Relaxed structures from a DFT study of interstitial W in HfS2 (P-3m1)

They can include metastable forms and reference structures, such as a clean host or a free molecule. Learned potentials proposed many of the starting structures, and made any amorphous part.

A periodic cell (Hf36S72W, charge +6), relaxed in r2SCAN+rVV10:
109
Lattice="10.8913 -6.2881 -5.8801 0 12.5762 -5.8801 10.8913 6.2881 5.8801" pbc="T T T"
W 10.873 6.309 -8.825
S 7.276 4.201 -7.356
S 14.525 4.196 -7.357
S 10.907 4.325 -7.426
S 9.195 7.272 -7.438
S 12.604 7.263 -7.425
S 10.896 10.47 -7.358
S 9.079 1.041 -7.331
S 12.719 1.042 -7.331
S 5.449 7.337 -7.329
S 16.354 7.336 -7.33
S 7.266 10.487 -7.327
S 14.535 10.491 -7.329
S 10.897 -2.163 -7.242
S 3.582 10.514 -7.241
S 18.218 10.517 -7.243
Hf 10.9 0.002 -5.886
Hf 8.989 3.078 -5.895
Hf 12.812 3.077 -5.893
Hf 7.154 6.235 -5.88
Hf 14.638 6.237 -5.891
Hf 5.453 9.433 -5.883
Hf 16.347 9.432 -5.886
Hf 9.073 9.561 -5.879
Hf 12.725 9.552 -5.892
Hf 10.915 6.278 -5.61
S 7.248 2.114 -4.468
S 14.553 2.109 -4.466
S 10.9 2.163 -4.529
S 5.448 5.213 -4.464
S 9.049 5.221 -4.467
S 12.759 5.216 -4.452
S 16.348 5.215 -4.466
S 7.327 8.351 -4.526
S 10.899 8.424 -4.469
S 14.474 8.352 -4.53
S 9.106 11.549 -4.466
S 12.69 11.542 -4.469
S 9.081 -1.041 -4.44
S 12.719 -1.04 -4.442
S 3.642 8.376 -4.44
S 18.158 8.377 -4.443
S 5.465 11.529 -4.44
S 16.337 11.529 -4.44
S 1.708 11.595 -4.351
S 10.908 -4.32 -4.336
S 20.093 11.587 -4.338
S 9.064 1.069 -1.473
S 12.736 1.068 -1.47
S 5.461 7.312 -1.469
S 9.089 7.335 -1.45
S 12.713 7.333 -1.45
S 16.34 7.31 -1.468
S 7.294 10.487 -1.47
S 14.504 10.488 -1.471
S 1.863 1.073 -1.432
S 5.451 1.074 -1.424
S 16.345 1.078 -1.42
S 19.944 1.068 -1.416
S 3.665 4.184 -1.429
S 7.255 4.185 -1.434
S 10.902 4.196 -1.449
S 14.548 4.183 -1.427
S 18.134 4.181 -1.42
S 10.9 10.496 -1.434
S 9.105 13.607 -1.43
S 12.692 13.614 -1.424
S 10.899 16.723 -1.435
Hf 10.9 0.072 -0.09
Hf 5.513 9.399 -0.079
Hf 16.285 9.397 -0.085
Hf 7.283 0.035 -0.009
Hf 14.512 0.032 -0.002
Hf 3.743 0.05 0.006
Hf 18.05 0.054 0
Hf 1.928 3.217 -0.008
Hf 9.099 3.17 -0.007
Hf 12.701 3.169 -0.004
Hf 19.873 3.215 -0.002
Hf 3.676 6.292 -0.005
Hf 7.296 6.289 -0.007
Hf 10.9 6.289 -0.006
Hf 14.503 6.289 -0.003
Hf 18.126 6.292 -0.001
Hf 9.098 9.409 -0.007
Hf 12.701 9.408 -0.008
Hf 7.287 12.544 -0.006
Hf 14.51 12.549 -0.011
Hf 9.074 15.595 -0.009
Hf 12.724 15.605 0.004
Hf 5.514 3.179 0.068
Hf 16.284 3.18 0.084
Hf 10.899 12.507 0.068
S 10.898 2.078 1.419
S 9.088 5.242 1.437
S 12.712 5.243 1.439
S 7.257 8.392 1.421
S 10.9 8.381 1.436
S 14.545 8.395 1.421
S 3.631 2.097 1.465
S 7.295 2.091 1.456
S 14.502 2.089 1.464
S 18.169 2.092 1.471
S 5.461 5.266 1.457
S 16.339 5.27 1.463
S 9.066 11.51 1.457
S 12.734 11.511 1.455
S 10.895 14.679 1.465
Hf 10.915 6.278 5.6

A periodic cell (Hf36S72W, charge +3, atomic moments summing to 2.5 μB), relaxed in r2SCAN+rVV10:
109
Lattice="10.8913 -6.2881 -5.8801 0 12.5762 -5.8801 10.8913 6.2881 5.8801" pbc="T T T"
W 10.891 6.288 -8.82
S 7.266 4.195 -7.353
S 12.633 7.294 -7.351
S 10.894 -2.144 -7.257
S 9.075 1.041 -7.322
S 12.712 1.04 -7.316
S 14.517 4.193 -7.345
S 10.892 4.276 -7.347
S 5.439 7.34 -7.323
S 9.15 7.295 -7.349
S 16.342 7.336 -7.318
S 3.59 10.508 -7.258
S 7.257 10.489 -7.316
S 10.89 10.475 -7.344
S 14.523 10.486 -7.317
S 18.192 10.505 -7.259
Hf 10.891 -0.001 -5.881
Hf 9.014 3.111 -5.893
Hf 12.767 3.111 -5.887
Hf 7.202 6.251 -5.894
Hf 14.577 6.25 -5.889
Hf 5.445 9.432 -5.881
Hf 16.337 9.432 -5.88
Hf 9.078 9.501 -5.887
Hf 12.702 9.498 -5.888
Hf 10.891 6.286 -5.642
S 7.242 2.108 -4.469
S 10.888 2.143 -4.503
S 14.536 2.108 -4.458
S 5.446 5.217 -4.47
S 16.334 5.222 -4.462
S 7.299 8.356 -4.503
S 14.481 8.359 -4.501
S 9.093 11.532 -4.457
S 12.689 11.533 -4.461
S 10.89 -4.277 -4.412
S 9.07 -1.041 -4.444
S 12.707 -1.042 -4.439
S 9.032 5.215 -4.424
S 12.747 5.215 -4.419
S 3.634 8.374 -4.445
S 10.889 8.429 -4.418
S 18.15 8.378 -4.444
S 5.451 11.524 -4.437
S 16.331 11.527 -4.442
S 1.741 11.568 -4.41
S 20.04 11.569 -4.409
S 1.859 1.072 -1.455
S 12.716 1.06 -1.45
S 19.927 1.072 -1.461
S 16.332 7.316 -1.462
S 7.277 10.482 -1.452
S 14.502 10.486 -1.462
S 10.893 16.723 -1.462
S 5.444 1.069 -1.411
S 9.061 1.062 -1.447
S 16.34 1.066 -1.418
S 3.648 4.179 -1.412
S 7.251 4.186 -1.418
S 10.888 4.194 -1.437
S 14.53 4.184 -1.429
S 18.138 4.179 -1.423
S 5.45 7.316 -1.448
S 9.076 7.332 -1.437
S 12.701 7.333 -1.443
S 10.888 10.491 -1.429
S 9.093 13.619 -1.42
S 12.688 13.62 -1.423
Hf 16.301 9.411 -0.061
Hf 3.689 0.037 0.014
Hf 7.27 0.017 0.007
Hf 10.889 0.039 -0.044
Hf 14.511 0.018 0.001
Hf 18.097 0.037 0.009
Hf 1.877 3.177 0.013
Hf 9.084 3.159 0.006
Hf 12.698 3.16 0
Hf 16.304 3.164 0.045
Hf 19.906 3.176 0.007
Hf 3.65 6.287 0.006
Hf 7.278 6.288 0.006
Hf 10.891 6.288 -0.001
Hf 14.504 6.287 -0.007
Hf 18.132 6.288 -0.006
Hf 5.479 9.411 -0.045
Hf 9.085 9.416 -0.001
Hf 12.697 9.417 -0.007
Hf 10.893 12.537 0.043
Hf 7.271 12.558 -0.001
Hf 14.512 12.559 -0.007
Hf 9.08 15.653 0.008
Hf 12.704 15.651 0.007
Hf 5.481 3.164 0.059
S 10.894 2.085 1.428
S 9.081 5.243 1.442
S 12.706 5.244 1.436
S 16.332 5.259 1.448
S 7.253 8.391 1.428
S 10.894 8.381 1.436
S 14.531 8.389 1.417
S 12.721 11.514 1.447
S 3.626 2.093 1.473
S 7.28 2.09 1.461
S 14.506 2.093 1.451
S 18.157 2.094 1.465
S 5.451 5.259 1.461
S 9.066 11.515 1.45
S 10.892 14.677 1.464
Hf 10.891 6.289 5.643

A periodic cell (Hf36S72W, charge +5, atomic moments summing to 0.9 μB), relaxed in r2SCAN+rVV10:
109
Lattice="10.8913 -6.2881 -5.8801 0 12.5762 -5.8801 10.8913 6.2881 5.8801" pbc="T T T"
W 10.891 6.288 -8.82
S 7.266 4.198 -7.355
S 14.517 4.189 -7.351
S 10.888 4.324 -7.387
S 9.199 7.262 -7.394
S 12.608 7.281 -7.374
S 10.884 10.479 -7.35
S 9.076 1.041 -7.328
S 12.712 1.043 -7.32
S 5.441 7.338 -7.326
S 16.346 7.338 -7.326
S 7.261 10.487 -7.318
S 14.529 10.489 -7.326
S 10.893 -2.158 -7.242
S 3.576 10.513 -7.241
S 18.205 10.51 -7.242
Hf 10.892 0 -5.88
Hf 8.989 3.084 -5.892
Hf 12.799 3.087 -5.882
Hf 7.164 6.239 -5.887
Hf 14.613 6.243 -5.894
Hf 5.446 9.432 -5.881
Hf 16.337 9.432 -5.881
Hf 9.074 9.544 -5.879
Hf 12.715 9.535 -5.896
Hf 10.913 6.289 -5.583
S 7.238 2.108 -4.47
S 14.543 2.11 -4.455
S 10.889 2.158 -4.519
S 5.444 5.214 -4.468
S 9.037 5.217 -4.45
S 16.338 5.217 -4.463
S 7.315 8.351 -4.52
S 14.469 8.355 -4.519
S 9.098 11.539 -4.454
S 12.687 11.54 -4.464
S 10.895 -4.324 -4.371
S 9.071 -1.042 -4.441
S 12.707 -1.04 -4.433
S 12.762 5.212 -4.427
S 3.632 8.377 -4.442
S 10.895 8.438 -4.437
S 18.145 8.375 -4.435
S 5.45 11.526 -4.435
S 16.328 11.526 -4.436
S 1.693 11.602 -4.365
S 20.066 11.584 -4.384
S 9.058 1.065 -1.454
S 12.722 1.066 -1.459
S 19.913 1.077 -1.452
S 5.452 7.312 -1.454
S 16.33 7.309 -1.468
S 7.284 10.485 -1.46
S 14.497 10.487 -1.468
S 1.854 1.071 -1.429
S 5.447 1.073 -1.414
S 16.337 1.071 -1.418
S 3.652 4.18 -1.411
S 7.247 4.184 -1.42
S 10.89 4.195 -1.441
S 14.532 4.184 -1.429
S 18.132 4.179 -1.426
S 9.079 7.333 -1.442
S 12.701 7.333 -1.446
S 10.89 10.493 -1.43
S 9.096 13.613 -1.417
S 12.685 13.614 -1.427
S 10.888 16.715 -1.442
Hf 10.896 0.061 -0.063
Hf 5.499 9.407 -0.063
Hf 16.284 9.399 -0.081
Hf 3.728 0.049 0.007
Hf 7.278 0.028 0.006
Hf 14.508 0.027 0
Hf 18.061 0.045 0.014
Hf 1.903 3.204 0.012
Hf 9.09 3.166 0.004
Hf 12.694 3.167 0
Hf 19.875 3.201 0.002
Hf 3.662 6.29 0.005
Hf 7.287 6.29 0.004
Hf 10.891 6.288 -0.001
Hf 14.496 6.286 -0.005
Hf 18.121 6.286 -0.006
Hf 9.088 9.41 -0.001
Hf 12.693 9.41 -0.005
Hf 7.275 12.549 -0.001
Hf 14.505 12.549 -0.007
Hf 9.068 15.618 0.016
Hf 12.709 15.609 0
Hf 5.498 3.177 0.078
Hf 16.285 3.169 0.063
Hf 10.886 12.516 0.063
S 10.893 2.084 1.429
S 9.081 5.243 1.445
S 12.705 5.244 1.442
S 7.251 8.392 1.428
S 10.893 8.381 1.44
S 14.536 8.393 1.419
S 3.626 2.091 1.474
S 7.286 2.09 1.466
S 14.498 2.092 1.459
S 18.157 2.099 1.471
S 5.453 5.266 1.467
S 16.331 5.265 1.453
S 9.061 11.511 1.459
S 12.726 11.511 1.453
S 10.899 14.674 1.47
Hf 10.87 6.287 5.584

A periodic cell (Hf18S36W, charge +6), relaxed in r2SCAN+rVV10:
55
Lattice="10.8913 0 0 5.4457 9.4321 0 0 0 11.7602" pbc="T T T"
Hf 10.905 6.254 0.046
Hf 14.499 6.253 0.041
Hf 12.705 9.362 0.007
S 7.274 2.075 1.407
S 12.701 5.114 1.409
S 5.475 5.184 1.423
S 9.036 5.165 1.411
S 10.823 8.383 1.398
S 14.586 8.388 1.396
S 3.63 2.042 1.531
S 10.885 2.017 1.532
S 7.236 8.357 1.511
W 1.818 1.008 2.284
S 1.845 1.023 4.445
S 12.733 7.313 4.4
S 5.412 1.02 4.481
S 9.16 1.018 4.478
S 3.615 4.117 4.485
S 10.96 4.133 4.491
S 7.285 4.166 4.473
S 5.479 7.372 4.478
S 9.099 7.369 4.486
Hf 3.663 6.258 5.81
Hf 10.912 6.262 5.816
Hf 12.729 9.42 5.804
Hf 5.487 3.134 5.937
Hf 9.085 3.132 5.926
Hf 7.284 6.254 5.912
Hf 12.734 3.297 6.097
Hf 9.258 9.328 6.089
Hf 16.2 9.322 6.094
S 7.289 2.037 7.332
S 10.945 2.056 7.348
S 5.443 5.239 7.332
S 9.126 5.237 7.332
S 7.285 8.401 7.337
S 3.63 2.059 7.356
S 12.738 5.319 7.391
S 11.014 8.319 7.386
S 14.456 8.308 7.386
S 7.251 4.158 10.208
S 1.807 1.004 10.322
S 9.037 1.047 10.255
S 5.471 1.054 10.268
S 3.684 4.152 10.284
S 10.84 4.154 10.277
S 5.463 7.23 10.273
S 9.051 7.241 10.28
S 12.703 7.279 10.351
Hf 12.709 3.232 11.502
Hf 9.191 9.331 11.502
Hf 16.211 9.319 11.486
Hf 5.546 3.158 11.689
Hf 8.979 3.157 11.67
Hf 7.258 6.149 11.698

A periodic cell (Hf36S72W, charge +6), relaxed in r2SCAN+rVV10:
109
Lattice="10.8913 -6.2881 -5.8801 0 12.5762 -5.8801 10.8913 6.2881 5.8801" pbc="T T T"
S 14.486 4.23 -7.383
S 16.28 7.336 -7.383
S 12.61 7.384 -7.398
S 10.852 -2.12 -7.284
S 9.03 1.03 -7.28
S 12.687 1.038 -7.314
S 7.254 4.2 -7.342
S 10.89 4.204 -7.335
S 5.436 7.34 -7.338
S 9.071 7.341 -7.338
S 3.627 10.475 -7.338
S 7.253 10.48 -7.336
S 10.879 10.475 -7.338
S 14.505 10.467 -7.336
S 18.145 10.494 -7.315
Hf 14.302 6.41 -6.044
Hf 10.875 -0.006 -5.865
Hf 14.468 -0.049 -5.878
Hf 12.635 3.124 -5.882
Hf 9.082 3.188 -5.927
Hf 3.697 6.306 -5.86
Hf 7.254 6.31 -5.909
Hf 10.81 6.305 -5.861
Hf 5.459 9.443 -5.89
Hf 9.047 9.443 -5.889
Hf 1.862 9.488 -5.861
Hf 12.645 9.488 -5.862
Hf 16.311 9.494 -5.882
Hf 19.977 9.495 -5.882
Hf 7.254 12.551 -5.887
Hf 18.145 12.583 -5.865
Hf 9.226 -3.236 -5.71
Hf 7.253 0.181 -5.706
S 14.581 2.132 -4.51
S 12.739 5.264 -4.493
S 14.509 8.334 -4.496
S 18.144 8.307 -4.515
S 7.253 8.38 -4.454
S 5.436 11.526 -4.453
S 9.071 11.527 -4.453
S 10.965 -4.241 -4.393
S 9.042 -1.068 -4.441
S 12.709 -1.058 -4.446
S 10.881 2.108 -4.447
S 7.253 2.189 -4.393
S 5.45 5.238 -4.445
S 9.057 5.237 -4.445
S 16.334 5.231 -4.37
S 3.634 8.389 -4.443
S 10.874 8.389 -4.444
S 1.813 11.537 -4.444
S 12.694 11.537 -4.445
S 16.316 11.521 -4.448
S 19.973 11.521 -4.447
W 18.145 4.202 -3.648
S 1.816 1.044 -1.46
S 5.445 1.047 -1.453
S 9.062 1.047 -1.454
S 12.691 1.044 -1.46
S 7.253 4.091 -1.509
S 3.638 4.19 -1.453
S 10.869 4.189 -1.453
S 5.461 7.292 -1.501
S 9.046 7.293 -1.501
S 10.912 10.519 -1.504
S 14.507 10.492 -1.454
S 9.119 13.624 -1.504
S 12.787 13.671 -1.517
S 10.893 16.754 -1.455
S 16.325 1.084 -1.401
S 19.965 1.084 -1.401
S 14.545 4.169 -1.404
S 18.145 4.189 -1.441
S 12.712 7.326 -1.434
S 16.367 7.318 -1.4
S 7.253 10.476 -1.399
Hf 5.288 9.347 -0.27
Hf 9.219 9.347 -0.27
Hf 7.254 12.746 -0.273
Hf 7.253 6.043 -0.162
Hf 11.096 12.698 -0.164
Hf 3.644 -0.013 -0.029
Hf 10.863 -0.012 -0.029
Hf 14.481 -0.036 -0.048
Hf 1.852 3.132 -0.045
Hf 5.415 3.07 0.023
Hf 9.092 3.07 0.022
Hf 12.654 3.132 -0.046
Hf 10.93 6.239 0.001
Hf 14.523 6.282 0.015
Hf 12.762 9.413 -0.002
Hf 16.316 9.476 -0.047
Hf 16.171 3.052 0.17
S 3.615 2.085 1.438
S 7.254 2.083 1.44
S 10.892 2.085 1.438
S 18.144 2.128 1.435
S 12.689 5.23 1.434
S 16.356 5.22 1.439
S 5.482 5.262 1.389
S 9.024 5.261 1.389
S 10.817 8.419 1.37
S 14.517 8.397 1.433
S 12.659 11.553 1.387
S 10.889 14.622 1.384
S 14.433 2.048 1.487
S 7.254 8.402 1.535
S 9.064 11.52 1.51
Hf 10.917 6.252 5.833

A periodic cell (Hf18S36W, charge +5, atomic moments summing to 0.8 μB), relaxed in r2SCAN+rVV10:
55
Lattice="10.8913 0 0 5.4457 9.4321 0 0 0 11.7602" pbc="T T T"
Hf 7.248 6.279 0.01
Hf 10.828 6.282 0.01
Hf 14.471 6.38 0.106
Hf 12.74 9.377 0.08
Hf 16.216 9.379 0.079
Hf 9.031 9.329 0.171
Hf 5.521 3.204 0.313
Hf 12.549 3.204 0.271
S 9.04 5.231 1.447
S 7.266 2.038 1.523
S 10.822 2.041 1.509
S 3.582 2.072 1.458
S 5.387 5.297 1.528
S 12.677 5.277 1.52
S 7.194 8.385 1.48
S 10.875 8.38 1.478
S 14.486 8.385 1.558
S 1.785 1.039 4.444
S 7.286 4.205 4.42
S 10.765 4.199 4.421
S 9.019 7.212 4.414
S 5.369 1.042 4.451
S 9.024 1.058 4.466
S 3.578 4.134 4.463
S 5.417 7.293 4.467
S 12.637 7.295 4.464
Hf 5.54 3.204 5.728
Hf 12.518 3.198 5.735
Hf 9.023 9.245 5.715
Hf 14.47 6.276 5.889
Hf 12.671 9.396 5.871
Hf 16.268 9.395 5.862
Hf 9.033 3.113 5.982
Hf 7.203 6.268 5.977
Hf 10.846 6.266 5.968
S 3.569 2.012 7.325
S 7.161 2.083 7.315
S 10.894 2.076 7.318
S 5.385 5.167 7.323
S 12.659 5.173 7.317
S 7.24 8.396 7.31
S 10.807 8.385 7.307
S 14.473 8.363 7.328
S 9.026 5.217 7.387
W 3.586 2.076 9.519
S 1.723 1.063 10.259
S 5.461 1.097 10.279
S 3.618 4.167 10.317
S 9.028 1.021 10.363
S 7.147 4.145 10.399
S 10.909 4.156 10.385
S 5.373 7.323 10.376
S 12.701 7.341 10.373
S 9.039 7.374 10.352
Hf 9.035 3.159 11.758

A periodic cell (Hf18S36W, charge +5, net moment 1 μB), relaxed in HSE06:
55
Lattice="10.8913 0 0 5.4457 9.4321 0 0 0 11.7602" pbc="T T T"
Hf 3.7 0.031 0.035
Hf 7.199 0.021 0.034
Hf 1.895 3.191 0.02
Hf 9.001 3.183 0.02
Hf 3.632 6.227 0.043
Hf 7.256 6.223 0.041
Hf 10.889 6.284 0.042
Hf 5.444 3.143 0.204
S 10.892 1.923 1.532
S 3.586 2.074 1.526
S 7.308 2.071 1.519
S 9.064 5.229 1.476
S 12.714 5.232 1.478
S 5.445 5.287 1.53
S 7.144 8.448 1.499
S 10.892 8.384 1.482
S 14.636 8.452 1.503
W 0.002 0.002 2.937
S 10.895 4.148 4.344
S 12.754 7.363 4.349
S 5.45 7.512 4.342
S 1.706 0.984 4.37
S 9.197 0.987 4.377
S 5.446 1.052 4.39
S 3.629 4.202 4.396
S 7.277 4.209 4.397
S 9.033 7.365 4.353
Hf 10.895 6.294 5.669
Hf 5.455 3.15 5.832
Hf 9.082 3.213 5.833
Hf 12.71 3.209 5.83
Hf 9.141 9.413 5.839
Hf 12.639 9.407 5.838
Hf 14.446 6.244 5.853
Hf 7.341 6.255 5.853
Hf 10.889 0.038 6.197
S 3.592 2.083 7.213
S 7.311 2.075 7.214
S 5.448 5.305 7.203
S 9.129 5.269 7.239
S 12.657 5.27 7.236
S 10.895 8.334 7.231
S 10.901 2.192 7.33
S 7.321 8.363 7.3
S 14.47 8.356 7.296
S 1.871 1.081 10.334
S 9.021 1.072 10.336
S 5.44 7.245 10.302
S 5.445 1.102 10.402
S 10.895 4.131 10.429
S 3.683 4.166 10.396
S 7.211 4.167 10.395
S 9.03 7.362 10.423
S 12.75 7.351 10.419
Hf 5.454 9.397 11.437

A periodic cell (Hf18S36W, charge +4, net moment 2 μB), relaxed in HSE06:
55
Lattice="10.8913 0 0 5.4457 9.4321 0 0 0 11.7602" pbc="T T T"
Hf 3.685 0.038 0.025
Hf 7.215 0.035 0.021
Hf 1.876 3.17 0.032
Hf 9.013 3.163 0.03
Hf 3.632 6.231 0.033
Hf 7.252 6.226 0.031
Hf 10.887 6.284 0.043
Hf 5.444 3.143 0.17
S 10.886 1.952 1.467
S 3.6 2.075 1.522
S 7.291 2.071 1.519
S 9.061 5.228 1.471
S 12.714 5.235 1.474
S 5.444 5.279 1.518
S 10.895 8.395 1.468
S 7.134 8.452 1.458
S 14.643 8.455 1.46
W 0.002 0.002 2.937
S 1.698 0.981 4.414
S 5.449 1.044 4.406
S 9.207 0.985 4.415
S 3.627 4.202 4.399
S 7.28 4.206 4.4
S 10.897 4.157 4.355
S 9.047 7.365 4.358
S 12.742 7.36 4.352
S 5.455 7.484 4.407
Hf 10.897 6.293 5.704
Hf 5.455 3.154 5.83
Hf 9.088 3.21 5.841
Hf 12.709 3.206 5.841
Hf 7.325 6.268 5.842
Hf 14.466 6.265 5.842
Hf 12.657 9.397 5.848
Hf 9.129 9.406 5.852
Hf 10.894 0.007 6.227
S 3.601 2.085 7.224
S 7.304 2.074 7.22
S 5.447 5.296 7.216
S 9.123 5.268 7.247
S 12.67 5.269 7.244
S 10.898 8.34 7.25
S 10.901 2.186 7.346
S 7.337 8.349 7.346
S 14.456 8.345 7.341
S 1.885 1.09 10.293
S 9.005 1.085 10.28
S 5.44 7.25 10.287
S 5.443 1.097 10.384
S 10.892 4.139 10.42
S 3.671 4.167 10.39
S 7.218 4.167 10.386
S 9.036 7.362 10.413
S 12.742 7.354 10.41
Hf 5.446 9.429 11.406

A periodic cell (Hf18S36W, charge +3, net moment 3 μB), relaxed in HSE06:
55
Lattice="10.8913 0 0 5.4457 9.4321 0 0 0 11.7602" pbc="T T T"
Hf 3.681 0.029 0.021
Hf 7.233 0.024 0.019
Hf 1.868 3.171 0.023
Hf 9.033 3.163 0.025
Hf 7.259 6.243 0.027
Hf 3.635 6.25 0.029
Hf 5.449 3.146 0.144
Hf 10.901 6.29 0.057
S 10.898 1.998 1.462
S 3.607 2.08 1.503
S 7.295 2.074 1.503
S 9.069 5.234 1.469
S 12.722 5.236 1.474
S 5.448 5.279 1.505
S 7.179 8.44 1.461
S 10.898 8.398 1.47
S 14.609 8.434 1.471
W 0.002 0.002 2.937
S 1.732 1.002 4.403
S 5.444 1.04 4.404
S 9.161 0.996 4.411
S 3.618 4.201 4.399
S 7.273 4.2 4.404
S 10.894 4.157 4.368
S 5.443 7.438 4.412
S 9.046 7.362 4.371
S 12.735 7.355 4.37
Hf 10.893 6.289 5.729
Hf 5.439 3.148 5.816
Hf 9.083 3.192 5.846
Hf 12.705 3.186 5.845
Hf 7.307 6.271 5.848
Hf 14.473 6.265 5.851
Hf 9.109 9.413 5.854
Hf 12.662 9.405 5.852
Hf 10.886 0.001 6.138
S 3.603 2.087 7.235
S 7.284 2.082 7.226
S 5.443 5.276 7.227
S 10.897 2.165 7.337
S 9.112 5.26 7.254
S 12.668 5.259 7.251
S 10.89 8.343 7.253
S 7.318 8.356 7.338
S 14.467 8.352 7.336
S 1.875 1.083 10.299
S 9.022 1.08 10.293
S 5.445 7.271 10.298
S 5.452 1.092 10.38
S 3.673 4.177 10.383
S 7.23 4.175 10.379
S 10.897 4.16 10.408
S 9.056 7.354 10.405
S 12.737 7.35 10.398
Hf 0.008 0.004 11.495

A periodic cell (Hf18S36W, charge +2, net moment 2 μB), relaxed in HSE06:
55
Lattice="10.8913 0 0 5.4457 9.4321 0 0 0 11.7602" pbc="T T T"
Hf 3.652 0.015 0.026
Hf 7.234 0.017 0.03
Hf 1.846 3.146 0.022
Hf 9.03 3.146 0.024
Hf 7.247 6.245 0.028
Hf 3.635 6.252 0.036
Hf 5.438 3.137 0.129
Hf 10.883 6.278 0.076
S 10.89 2.05 1.516
S 3.603 2.075 1.5
S 7.28 2.074 1.505
S 9.049 5.219 1.473
S 12.71 5.226 1.473
S 5.442 5.26 1.507
S 7.222 8.405 1.517
S 10.886 8.386 1.474
S 14.545 8.396 1.523
W 16.324 9.423 2.933
S 1.767 1.02 4.34
S 9.089 1.008 4.349
S 5.426 1.029 4.392
S 3.597 4.188 4.389
S 7.261 4.192 4.399
S 10.874 4.154 4.359
S 9.034 7.343 4.362
S 12.711 7.338 4.365
S 5.42 7.366 4.351
Hf 10.875 6.277 5.737
Hf 5.42 3.136 5.79
Hf 9.072 3.168 5.838
Hf 12.678 3.161 5.83
Hf 7.283 6.271 5.843
Hf 14.467 6.264 5.843
Hf 9.076 9.401 5.836
Hf 12.659 9.397 5.84
Hf 16.32 9.423 5.936
S 3.59 2.078 7.221
S 7.263 2.075 7.216
S 9.088 5.244 7.247
S 12.654 5.242 7.241
S 5.428 5.257 7.219
S 10.868 8.338 7.239
S 10.877 2.112 7.286
S 7.267 8.363 7.288
S 14.486 8.362 7.284
S 1.829 1.05 10.338
S 9.045 1.053 10.339
S 5.439 7.302 10.344
S 5.442 1.076 10.386
S 3.658 4.171 10.386
S 7.224 4.169 10.378
S 10.885 4.157 10.408
S 9.047 7.342 10.405
S 12.718 7.336 10.41
Hf 16.332 9.426 11.69

A periodic cell (Hf18S36W, charge +1, net moment 1 μB), relaxed in HSE06:
55
Lattice="10.8913 0 0 5.4457 9.4321 0 0 0 11.7602" pbc="T T T"
Hf 3.639 0.023 0.041
Hf 7.233 0.015 0.039
Hf 1.839 3.131 0.033
Hf 9.037 3.137 0.046
Hf 3.637 6.25 0.043
Hf 7.24 6.244 0.04
Hf 5.43 3.131 0.112
Hf 10.894 6.283 0.072
S 3.611 2.078 1.508
S 7.274 2.069 1.509
S 10.913 2.059 1.548
S 9.055 5.222 1.478
S 12.707 5.219 1.474
S 5.441 5.25 1.512
S 7.24 8.407 1.543
S 10.882 8.38 1.475
S 14.538 8.386 1.531
W 16.325 9.423 2.933
S 1.775 1.028 4.333
S 9.073 1.006 4.324
S 5.398 7.355 4.318
S 5.427 1.033 4.391
S 3.606 4.193 4.392
S 7.257 4.195 4.388
S 10.871 4.164 4.354
S 9.039 7.344 4.356
S 12.701 7.337 4.358
Hf 5.42 3.131 5.794
Hf 9.071 3.171 5.827
Hf 12.674 3.164 5.822
Hf 7.276 6.279 5.819
Hf 10.881 6.284 5.753
Hf 14.473 6.281 5.832
Hf 9.077 9.396 5.827
Hf 12.671 9.393 5.826
Hf 16.312 9.41 5.897
S 3.586 2.075 7.221
S 7.265 2.071 7.209
S 9.071 5.242 7.244
S 12.659 5.242 7.243
S 5.426 5.256 7.212
S 10.871 8.342 7.244
S 10.873 2.101 7.263
S 7.261 8.366 7.27
S 14.477 8.366 7.28
S 1.835 1.049 10.343
S 9.052 1.048 10.36
S 5.439 1.072 10.383
S 3.652 4.172 10.382
S 7.24 4.173 10.383
S 10.888 4.158 10.414
S 5.438 7.312 10.362
S 9.047 7.344 10.419
S 12.726 7.338 10.404
Hf 0.004 0.004 11.729

A periodic cell (Hf18S36W), relaxed in HSE06:
55
Lattice="10.8913 0 0 5.4457 9.4321 0 0 0 11.7602" pbc="T T T"
Hf 0.011 0.01 0.111
Hf 3.636 0.022 0.082
Hf 7.267 0.025 0.079
Hf 1.837 3.133 0.08
Hf 5.453 3.149 0.113
Hf 9.069 3.138 0.075
Hf 3.654 6.276 0.082
Hf 7.255 6.278 0.078
Hf 10.905 6.294 0.087
S 3.626 2.091 1.526
S 7.275 2.088 1.527
S 9.081 5.237 1.491
S 12.71 5.24 1.5
S 5.451 5.251 1.531
S 10.899 8.382 1.501
S 10.886 2.12 1.611
S 7.276 8.367 1.609
S 14.517 8.373 1.611
W 0.003 0.002 2.939
S 1.829 1.064 4.262
S 9.063 1.067 4.267
S 10.889 4.189 4.345
S 5.453 7.318 4.267
S 9.065 7.346 4.347
S 12.718 7.348 4.348
S 5.439 1.059 4.369
S 3.631 4.19 4.371
S 7.26 4.197 4.381
Hf 10.889 0 5.762
Hf 5.437 3.143 5.786
Hf 9.085 3.156 5.795
Hf 12.687 3.161 5.791
Hf 7.271 6.295 5.798
Hf 10.889 6.291 5.763
Hf 14.503 6.293 5.793
Hf 9.078 9.41 5.793
Hf 12.696 9.418 5.791
S 3.601 2.084 7.203
S 7.282 2.085 7.204
S 10.89 2.099 7.214
S 12.692 5.246 7.219
S 5.442 5.269 7.208
S 9.096 5.252 7.217
S 7.259 8.387 7.215
S 10.889 8.377 7.219
S 14.518 8.387 7.203
S 1.822 1.048 10.418
S 9.085 1.047 10.415
S 5.451 1.06 10.419
S 3.647 4.189 10.417
S 7.247 4.184 10.416
S 10.9 4.165 10.428
S 5.451 7.341 10.422
S 9.058 7.353 10.431
S 12.74 7.351 10.429
